Relaxed structures: Mo3ReS8

In a sheet of Mo3ReS8, a fraction x of the Mo atoms was replaced by V. Every composition used one cell of 12 atoms with 3 of these sites, and the atoms and the in-plane lattice relaxed.

A sheet of Mo3ReS8, relaxed in PBE (VASP):
12
Lattice="6.3803 0.0273 0 -3.166 5.4843 0 0 0 16.1796" pbc="T T F"
S 1.621 0.936 6.463
S -0.004 3.654 6.527
S 4.806 0.898 6.562
S 3.181 3.713 6.562
Re 0.117 0.067 8.09
Mo 1.571 2.706 8.09
Mo 4.792 2.766 8.09
Mo -0.037 5.492 8.09
S 4.806 0.898 9.619
S 3.181 3.713 9.619
S 1.621 0.936 9.717
S -0.004 3.654 9.654

A sheet of Mo3ReS8, relaxed in rev-vdW-DF2 (CP2K):
12
Lattice="6.3561 0.0253 0 -3.1555 5.4662 0 0 0 16.1796" pbc="T T F"
S 1.609 0.929 6.442
S 4.792 0.891 6.548
S -0.005 3.641 6.509
S 3.168 3.704 6.548
Re 0.12 0.069 8.09
Mo 1.563 2.694 8.09
Mo 4.774 2.756 8.09
Mo -0.041 5.473 8.09
S 4.792 0.891 9.633
S 3.168 3.704 9.633
S 1.609 0.929 9.739
S -0.005 3.641 9.672

A sheet of VMo2ReS8, relaxed in PBE (VASP):
12
Lattice="6.314 0.0022 0 -3.1545 5.4695 0 0 0 16.2716" pbc="T T F"
S 1.568 0.944 6.603
S 4.747 0.907 6.575
S 0.032 3.629 6.584
S 3.125 3.642 6.603
Re 6.312 0.003 8.136
Mo -1.571 2.733 8.136
V 1.576 2.738 8.136
Mo 0.007 5.466 8.136
S 1.568 0.944 9.669
S 4.747 0.907 9.697
S 0.032 3.629 9.688
S 3.125 3.642 9.669

A sheet of VMo2ReS8, relaxed in rev-vdW-DF2 (CP2K):
12
Lattice="6.3012 0.0015 0 -3.1487 5.4581 0 0 0 16.2716" pbc="T T F"
S 1.559 0.941 6.594
S 4.742 0.902 6.563
S 0.033 3.621 6.57
S 3.117 3.639 6.594
Re 6.298 0.003 8.136
Mo -1.566 2.728 8.136
V 1.571 2.733 8.136
Mo 0.007 5.452 8.136
S 1.559 0.941 9.678
S 4.742 0.902 9.709
S 0.033 3.621 9.701
S 3.117 3.639 9.678

A sheet of V2MoReS8, relaxed in PBE (VASP):
12
Lattice="6.3401 -0.0126 0 -3.1803 5.4848 0 0 0 16.2476" pbc="T T F"
S 1.603 0.887 6.6
S 4.733 0.915 6.632
S 3.193 3.641 6.6
S -0.039 3.671 6.612
Re 0 0 8.124
Mo 1.568 2.743 8.124
V -1.574 2.75 8.124
V -0.009 5.461 8.124
S 1.603 0.887 9.648
S 4.733 0.915 9.616
S 3.193 3.641 9.648
S -0.039 3.671 9.636

A sheet of V2MoReS8, relaxed in rev-vdW-DF2 (CP2K):
12
Lattice="6.3217 -0.011 0 -3.1697 5.4696 0 0 0 16.2476" pbc="T T F"
S 1.595 0.881 6.589
S 4.723 0.912 6.625
S 3.186 3.637 6.589
S -0.039 3.662 6.6
V -1.568 2.744 8.124
Mo 1.563 2.737 8.124
V -0.008 5.445 8.124
Re -3.168 5.469 8.124
S 4.723 0.912 9.623
S -0.039 3.662 9.648
S 1.595 0.881 9.659
S 3.186 3.637 9.659

A sheet of V3ReS8, relaxed in PBE (VASP):
12
Lattice="6.314 -0.0004 0 -3.1567 5.4683 0 0 0 16.2236" pbc="T T F"
S 1.605 0.926 6.622
S 4.71 0.926 6.622
S 0 3.645 6.595
S 3.157 3.615 6.622
Re 0 0 8.112
V -1.532 2.761 8.112
V 1.532 2.761 8.112
V 0 5.414 8.112
S 1.605 0.926 9.601
S 4.71 0.926 9.601
S 0 3.645 9.629
S 3.157 3.615 9.601

A sheet of V3ReS8, relaxed in rev-vdW-DF2 (CP2K):
12
Lattice="6.2955 -0.0003 0 -3.1475 5.4523 0 0 0 16.2236" pbc="T T F"
S 1.596 0.922 6.614
S 4.699 0.921 6.614
S 0 3.635 6.586
S 3.148 3.609 6.614
Re 0 0 8.112
V -1.526 2.754 8.112
V 1.527 2.753 8.112
V 0 5.397 8.112
S 1.596 0.922 9.609
S 4.699 0.921 9.609
S 0 3.635 9.638
S 3.148 3.609 9.609
